Relaxed structures: CaLa2Zr

In CaLa2Zr, every Zr atom was replaced by Sc, Ti or Hf. Each began in the structure of CaLa2Zr, and the atoms and the lattice relaxed within its symmetry.

CaLa2Ti (P-3m1), held on the lattice of CaLa2Zr, relaxed in PBE (VASP):
{"group": "P-3m1", "cell": {"a": 3.583, "c": 12.212}, "sites": [["Ca", "1b", 0, 0, 0.5], ["La", "2d", "1/3", "2/3", 0.7917], ["Ti", "1a", 0, 0, 0]]}
